Relaxed structures: TaNb3O8

In TaNb3O8, every O atom was replaced by S or Se. Each began in the structure of TaNb3O8, and the atoms and the lattice relaxed within its symmetry.

TaNb3O8 (P2/m), unstable to distortion according to a learned potential, relaxed in r2SCAN:
{"group": "P2/m", "cell": {"a": 4.943, "b": 2.89, "c": 9.898, "beta": 90.02}, "sites": [["Nb", "1e", 0.5, 0.5, 0], ["Nb", "2m", 0.0027, 0, 0.2483], ["O", "2m", 0.2801, 0, 0.1069], ["O", "2m", 0.2956, 0, 0.6036], ["O", "2n", 0.2104, 0.5, 0.3598], ["O", "2n", 0.2203, 0.5, 0.8532], ["Ta", "1h", 0.5, 0.5, 0.5]]}

TaNb3S8 (P2/m), relaxed in r2SCAN:
{"group": "P2/m", "cell": {"a": 6.224, "b": 3.362, "c": 11.391, "beta": 90.13}, "sites": [["Nb", "1e", 0.5, 0.5, 0], ["Nb", "2m", 0.0048, 0, 0.2488], ["S", "2m", 0.3263, 0, 0.1224], ["S", "2m", 0.3334, 0, 0.6221], ["S", "2n", 0.1718, 0.5, 0.3746], ["S", "2n", 0.1735, 0.5, 0.871], ["Ta", "1h", 0.5, 0.5, 0.5]]}

TaNb3Se8 (P2/m), relaxed in r2SCAN:
{"group": "P2/m", "cell": {"a": 5.886, "b": 3.49, "c": 13.128, "beta": 90.09}, "sites": [["Nb", "1e", 0.5, 0.5, 0], ["Nb", "2m", 0.0025, 0, 0.2484], ["Se", "2m", 0.2386, 0, 0.0819], ["Se", "2m", 0.2392, 0, 0.5793], ["Se", "2n", 0.2611, 0.5, 0.8311], ["Se", "2n", 0.2637, 0.5, 0.332], ["Ta", "1h", 0.5, 0.5, 0.5]]}
